Relaxed structures: MgCd2HgSe4

In MgCd2HgSe4, one Mg atom in 4 was replaced by Ag or Bi. All runs used one cell of 32 atoms, in which the atoms and the lattice relaxed.

MgCd2HgSe4 (I-42m), relaxed in r2SCAN+D4:
{"group": "I-42m", "cell": {"a": 6.068, "c": 12.173}, "sites": [["Cd", "4d", 0, 0.5, 0.25], ["Hg", "2b", 0, 0, 0.5], ["Mg", "2a", 0, 0, 0], ["Se", "8i", 0.2422, 0.2422, 0.1232]]}

Ag substituting for Mg in MgCd2HgSe4 (I-42m), 1 in 4, relaxed in r2SCAN:
{"group": "I-4m2", "cell": {"a": 8.562, "c": 24.724}, "sites": [["Ag", "2a", 0, 0, 0], ["Cd", "16j", 0.2487, 0.2492, 0.3749], ["Hg", "4e", 0, 0, 0.2485], ["Hg", "4f", 0, 0.5, 0.0019], ["Mg", "2b", 0, 0, 0.5], ["Mg", "2c", 0, 0.5, 0.25], ["Mg", "2d", 0, 0.5, 0.75], ["Se", "8i", 0, 0.2438, 0.5612], ["Se", "8i", 0, 0.2441, 0.063], ["Se", "8i", 0, 0.2558, 0.3109], ["Se", "8i", 0, 0.259, 0.8121]]}

Ag substituting for Mg in MgCd2HgSe4 (I-42m), 1 in 4, relaxed in PBEsol:
{"group": "I-4m2", "cell": {"a": 8.496, "c": 24.553}, "sites": [["Ag", "2a", 0, 0, 0], ["Cd", "16j", 0.249, 0.2501, 0.3751], ["Hg", "4e", 0, 0, 0.2489], ["Hg", "4f", 0, 0.5, 0.002], ["Mg", "2b", 0, 0, 0.5], ["Mg", "2c", 0, 0.5, 0.25], ["Mg", "2d", 0, 0.5, 0.75], ["Se", "8i", 0, 0.2429, 0.0624], ["Se", "8i", 0, 0.2456, 0.5615], ["Se", "8i", 0, 0.2546, 0.3115], ["Se", "8i", 0, 0.257, 0.8124]]}

Ag substituting for Mg in MgCd2HgSe4 (I-42m), 1 in 4, relaxed in r2SCAN+D4:
{"group": "I-4m2", "cell": {"a": 8.527, "c": 24.645}, "sites": [["Ag", "2a", 0, 0, 0], ["Cd", "16j", 0.2486, 0.2491, 0.3749], ["Hg", "4e", 0, 0, 0.2484], ["Hg", "4f", 0, 0.5, 0.002], ["Mg", "2b", 0, 0, 0.5], ["Mg", "2c", 0, 0.5, 0.25], ["Mg", "2d", 0, 0.5, 0.75], ["Se", "8i", 0, 0.2437, 0.5611], ["Se", "8i", 0, 0.2439, 0.063], ["Se", "8i", 0, 0.2558, 0.3108], ["Se", "8i", 0, 0.2592, 0.8122]]}

Bi substituting for Mg in MgCd2HgSe4 (I-42m), 1 in 4, relaxed in r2SCAN:
{"group": "I-4m2", "cell": {"a": 8.718, "c": 24.645}, "sites": [["Bi", "2a", 0, 0, 0], ["Cd", "16j", 0.2441, 0.2465, 0.628], ["Hg", "4e", 0, 0, 0.2472], ["Hg", "4f", 0, 0.5, 0.5071], ["Mg", "2b", 0, 0, 0.5], ["Mg", "2c", 0, 0.5, 0.25], ["Mg", "2d", 0, 0.5, 0.75], ["Se", "8i", 0, 0.2368, 0.563], ["Se", "8i", 0, 0.2555, 0.3091], ["Se", "8i", 0, 0.2604, 0.8122], ["Se", "8i", 0, 0.2645, 0.0669]]}

Bi substituting for Mg in MgCd2HgSe4 (I-42m), 1 in 4, relaxed in PBEsol:
{"group": "I-4m2", "cell": {"a": 8.65, "c": 24.487}, "sites": [["Bi", "2a", 0, 0, 0], ["Cd", "16j", 0.2441, 0.2473, 0.6278], ["Hg", "4e", 0, 0, 0.2478], ["Hg", "4f", 0, 0.5, 0.5062], ["Mg", "2b", 0, 0, 0.5], ["Mg", "2c", 0, 0.5, 0.25], ["Mg", "2d", 0, 0.5, 0.75], ["Se", "8i", 0, 0.2393, 0.563], ["Se", "8i", 0, 0.2541, 0.3098], ["Se", "8i", 0, 0.2581, 0.8123], ["Se", "8i", 0, 0.2658, 0.067]]}

Bi substituting for Mg in MgCd2HgSe4 (I-42m), 1 in 4, relaxed in r2SCAN+D4:
{"group": "I-4m2", "cell": {"a": 8.683, "c": 24.546}, "sites": [["Bi", "2a", 0, 0, 0], ["Cd", "16j", 0.2442, 0.2464, 0.628], ["Hg", "4e", 0, 0, 0.247], ["Hg", "4f", 0, 0.5, 0.5073], ["Mg", "2b", 0, 0, 0.5], ["Mg", "2c", 0, 0.5, 0.25], ["Mg", "2d", 0, 0.5, 0.75], ["Se", "8i", 0, 0.2364, 0.563], ["Se", "8i", 0, 0.2554, 0.309], ["Se", "8i", 0, 0.2607, 0.8123], ["Se", "8i", 0, 0.265, 0.067]]}
